Relaxed structures: BaSrIn2O5

A uniaxial stress strained BaSrIn2O5 along [100]. Positive strain is tensile. Indices refer to the conventional cell of the ordered crystal (Cc). The atoms and the rest of the lattice relaxed, so that the only stress is the imposed one.

BaSrIn2O5 (Cc), +0.5% uniaxial strain along [100], relaxed in PBE:
{"group": "Cc", "cell": {"a": 17.451, "b": 6.164, "c": 5.973, "beta": 109.57}, "sites": [["Ba", "4a", 0.1396, 0.2672, 0.3691], ["In", "4a", 0.2545, 0.2505, 0.9792], ["In", "4a", 0.4961, 0.3148, 0.2578], ["O", "4a", 0.1123, 0.3047, 0.8191], ["O", "4a", 0.2424, 0.0014, 0.2168], ["O", "4a", 0.2676, 0.4906, 0.25], ["O", "4a", 0.3901, 0.1672, 0.0597], ["O", "4a", 0.4913, 0.372, 0.605], ["Sr", "4a", 0.3562, 0.2224, 0.5967]]}

BaSrIn2O5 (Cc), +1% uniaxial strain along [100], relaxed in PBE:
{"group": "Cc", "cell": {"a": 17.538, "b": 6.152, "c": 5.968, "beta": 109.67}, "sites": [["Ba", "4a", 0.1397, 0.2668, 0.3682], ["In", "4a", 0.2546, 0.2505, 0.9791], ["In", "4a", 0.4962, 0.3145, 0.2578], ["O", "4a", 0.1121, 0.3037, 0.8191], ["O", "4a", 0.2426, 0.001, 0.2165], ["O", "4a", 0.2673, 0.4905, 0.2498], ["O", "4a", 0.3899, 0.168, 0.0605], ["O", "4a", 0.4913, 0.3713, 0.6054], ["Sr", "4a", 0.3563, 0.2228, 0.5969]]}

BaSrIn2O5 (Cc), +1.5% uniaxial strain along [100], relaxed in PBE:
{"group": "Cc", "cell": {"a": 17.624, "b": 6.141, "c": 5.963, "beta": 109.76}, "sites": [["Ba", "4a", 0.1398, 0.2664, 0.3672], ["In", "4a", 0.2547, 0.2504, 0.979], ["In", "4a", 0.4962, 0.3142, 0.2578], ["O", "4a", 0.1119, 0.3026, 0.8192], ["O", "4a", 0.2428, 0.0005, 0.2161], ["O", "4a", 0.2671, 0.4904, 0.2497], ["O", "4a", 0.3898, 0.1687, 0.0614], ["O", "4a", 0.4912, 0.3706, 0.6059], ["Sr", "4a", 0.3564, 0.2231, 0.5971]]}

BaSrIn2O5 (Cc), +1.5% uniaxial strain along [100], other dimensions held, relaxed in PBE:
{"group": "Cc", "cell": {"a": 17.624, "b": 6.175, "c": 5.989, "beta": 109.74}, "sites": [["Ba", "4a", 0.1399, 0.2673, 0.3675], ["In", "4a", 0.2547, 0.2504, 0.9791], ["In", "4a", 0.4962, 0.3152, 0.2579], ["O", "4a", 0.1118, 0.3031, 0.8192], ["O", "4a", 0.243, 0.0004, 0.2161], ["O", "4a", 0.2668, 0.4904, 0.2494], ["O", "4a", 0.3899, 0.1689, 0.0616], ["O", "4a", 0.4912, 0.3715, 0.6051], ["Sr", "4a", 0.3564, 0.2221, 0.5974]]}
